Crystal record: Sc3Ir2Ni (P4/mmm)

This crystal was derived from Sc3Ir2Rh (P4/mmm) by replacing Rh by Ni.

We optimised the atoms and lattice with plane-wave r2SCAN in our DFT code, keeping the symmetry. For comparison we relaxed it with PBEsol (our DFT code).

Computing times, on virtual CPUs of a shared AMD EPYC server
Method | k-points | One run
r2SCAN (our DFT code) | 11×11×4 | 33 s on 1 CPU
PBEsol (our DFT code) | 11×11×4 | 22 s on 1 CPU
SCAN+rVV10 (VASP) | 11×11×4 | not given
r2SCAN+SOC (our DFT code) | 11×11×4 | 79 s on 1 CPU
HSE06 (our DFT code) | 9×9×3 | 56 s on 2 CPUs
PBEsol+DMFT (w2dynamics) | 14×14×6 | not given
One run is the wall time to compute the 6-atom cell from scratch, at fixed geometry with those k-points, plus any analysis of its bands, orbitals and charges, which differs between methods. DMFT's k-points and times are for primitive cells, which can have fewer atoms, and one run covers its bands and all the iterations of its loop.

The properties listed below are for a state with no moment on Ni. The plasma energy is the unscreened one, from the bands' slopes on the Fermi surface, which was sampled on a fine grid of its own, and not on the k-mesh. It is not the plasmon's energy, which is shifted by transitions between bands. Among metals that have been measured, Drude fits to optical data mostly come within 10% of such values for simple and noble metals. They are up to about 40% lower for transition metals and their compounds, and lower still for strongly correlated ones. The mean over directions is a root mean square, and can be far from the value in any one direction: here the values in the basal plane and along c differ by a factor of up to 1.6. Spin-orbit coupling can matter with Ir: in tests on metals with 5d elements, it lowered the plasma energy by 5% typically and 17% at most. The resistivity is only the part that phonons cause in a perfect, ordered crystal, by the Boltzmann equation with harmonic phonons and no thermal expansion. In tests, half of 74 compounds measured 1.1 to 2 times r2SCAN's value, or 1.2 to 2.1 times PBEsol's, in part from their defects. A quarter measured more, carbides often several times as much, and a few about a third less than was computed. Spin-orbit coupling is left out, and can matter with Ir: in tests with Ta, W, Re, Ir and Pt, leaving it out put the resistivity 4 to 36% low. The mean over directions is the inverse of the mean conductivity, and is near a polycrystal's value.

data_Sc3Ir2Ni
_symmetry_space_group_name_H-M 'P4/mmm'
_symmetry_Int_Tables_number 123
_cell_length_a 3.175
_cell_length_b 3.175
_cell_length_c 9.693
_cell_angle_alpha 90
_cell_angle_beta 90
_cell_angle_gamma 90
loop_
_atom_site_label
_atom_site_fract_x
_atom_site_fract_y
_atom_site_fract_z
Sc1 0 0 0
Sc2 0 0 0.3375
Ni1 0.5 0.5 0.5
Ir1 0.5 0.5 0.1706

Property | r2SCAN | PBEsol
Formation energy (eV/atom) | −0.927 | −0.842
Volume per atom (Å³) | 16.28 | 15.92
Resistivity from phonons at 300 K (mean over directions), in μΩ cm | 8.7 | 8.7
Drude plasma energy (mean over directions), in eV | 4.82 | 4.71

It has no band gap in r2SCAN, and the states at the Fermi level are mainly Sc d, Ir d and Ni d. It has none in HSE06 either. Dynamical mean-field theory (PBEsol+DMFT in w2dynamics; U = 8.5 eV and J = 0.93 eV on Ni d) describes the paramagnet at 600 K. Such results depend on U and J. The paramagnet is a Fermi liquid. It has a mass enhancement of 1.1 and no large unscreened d moment.

At 0 K, r2SCAN finds no imaginary vibration in a supercell of 192 atoms, though the machine-learned potential SevenNet-0 finds it unstable, with imaginary vibration in a supercell of 24 atoms (down to 44i cm⁻¹).